Relaxed structures: In5P2As3

In In5P2As3, every In atom was replaced by Al or Ga. Each began in the structure of In5P2As3, and the atoms and the lattice relaxed within its symmetry.

Ga5P2As3 (R3m), relaxed in PBEsol (Quantum ESPRESSO):
{"group": "R3m", "cell": {"a": 3.939, "c": 48.261}, "sites": [["As", "3a", 0, 0, 0.3993], ["As", "3a", 0, 0, 0.6001], ["As", "3a", 0, 0, 0.8008], ["Ga", "3a", 0, 0, 0.0484], ["Ga", "3a", 0, 0, 0.2492], ["Ga", "3a", 0, 0, 0.4499], ["Ga", "3a", 0, 0, 0.6508], ["Ga", "3a", 0, 0, 0.8516], ["P", "3a", 0, 0, 0.2003], ["P", "3a", 0, 0, 0.9996]]}

Ga5P2As3 (R3m), held on the lattice of In5P2As3, relaxed in PBEsol (Quantum ESPRESSO):
{"group": "R3m", "cell": {"a": 4.244, "c": 51.985}, "sites": [["As", "3a", 0, 0, 0.399], ["As", "3a", 0, 0, 0.5998], ["As", "3a", 0, 0, 0.8006], ["Ga", "3a", 0, 0, 0.0484], ["Ga", "3a", 0, 0, 0.2492], ["Ga", "3a", 0, 0, 0.45], ["Ga", "3a", 0, 0, 0.6508], ["Ga", "3a", 0, 0, 0.8516], ["P", "3a", 0, 0, 0.2007], ["P", "3a", 0, 0, 0.9999]]}
